Relaxed structures: Mo

Superlattices of Mo and Fe were built with (001) interfaces. Each has n planes of Mo and then n of Fe, and n was varied. Each stands free: its atoms and lattice relaxed, so the two kinds of layer share one in-plane lattice. The two pure crystals are given unstrained, in the same structure.

Mo (Im-3m), relaxed in WC (Quantum ESPRESSO):
{"group": "Im-3m", "cell": {"a": 3.135}, "sites": [["Mo", "2a", 0, 0, 0]]}

FeMo (Pm-3m), 1 + 1 superlattice, spin-polarized, relaxed in PBE (VASP):
{"group": "Pm-3m", "cell": {"a": 3.007}, "sites": [["Fe", "1a", 0, 0, 0], ["Mo", "1b", 0.5, 0.5, 0.5]]}

FeMo (Pm-3m), 1 + 1 superlattice, spin-polarized, relaxed in WC (Quantum ESPRESSO):
{"group": "Pm-3m", "cell": {"a": 2.975}, "sites": [["Fe", "1a", 0, 0, 0], ["Mo", "1b", 0.5, 0.5, 0.5]]}

FeMo (P4/nmm), 2 + 2 superlattice, spin-polarized, not the ground state, relaxed in PBE (VASP):
{"group": "P4/nmm", "origin": 2, "cell": {"a": 3.077, "c": 5.8}, "sites": [["Fe", "2c", 0.25, 0.25, 0.3856], ["Mo", "2c", 0.25, 0.25, 0.8636]]}

FeMo (P4/mmm), 3 + 3 superlattice, spin-polarized, relaxed in PBE (VASP):
{"group": "P4/mmm", "cell": {"a": 3.074, "c": 8.719}, "sites": [["Fe", "1d", 0.5, 0.5, 0.5], ["Fe", "2g", 0, 0, 0.3472], ["Mo", "1a", 0, 0, 0], ["Mo", "2h", 0.5, 0.5, 0.1817]]}
